Relaxed structures: SrPb

Films of SrPb with (010) faces were cut to different thicknesses. Each has the bulk's composition, and bare surfaces. The in-plane lattice was held at the bulk's, and all atoms relaxed.

The (010) surface of SrPb (Cmcm), 6.2 Å film, relaxed in PBE (VASP):
4
Lattice="4.7132 0 0 0 5.1238 0 0 0 16.3115" pbc="T T F"
Sr 3.535 2.562 6.613
Pb 1.178 0 7.07
Pb 3.535 0 9.242
Sr 1.178 2.562 9.699

The (010) surface of SrPb (Cmcm), 12.4 Å film, relaxed in PBE (VASP):
8
Lattice="4.7132 0 0 0 5.1238 0 0 0 22.5152" pbc="T T F"
Sr 3.535 2.562 6.625
Pb 1.178 0 7.045
Pb 3.535 0 9.186
Sr 1.178 2.562 9.822
Sr 3.535 0 12.693
Pb 1.178 2.562 13.329
Pb 3.535 2.562 15.47
Sr 1.178 0 15.89

The (010) surface of SrPb (Cmcm), 18.6 Å film, relaxed in PBE (VASP):
12
Lattice="4.7132 0 0 0 5.1238 0 0 0 28.7189" pbc="T T F"
Sr 3.535 2.562 6.625
Pb 1.178 0 7.047
Pb 3.535 0 9.185
Sr 1.178 2.562 9.825
Sr 3.535 0 12.706
Pb 1.178 2.562 13.308
Pb 3.535 2.562 15.411
Sr 1.178 0 16.013
Sr 3.535 2.562 18.894
Pb 1.178 0 19.534
Pb 3.535 0 21.672
Sr 1.178 2.562 22.094
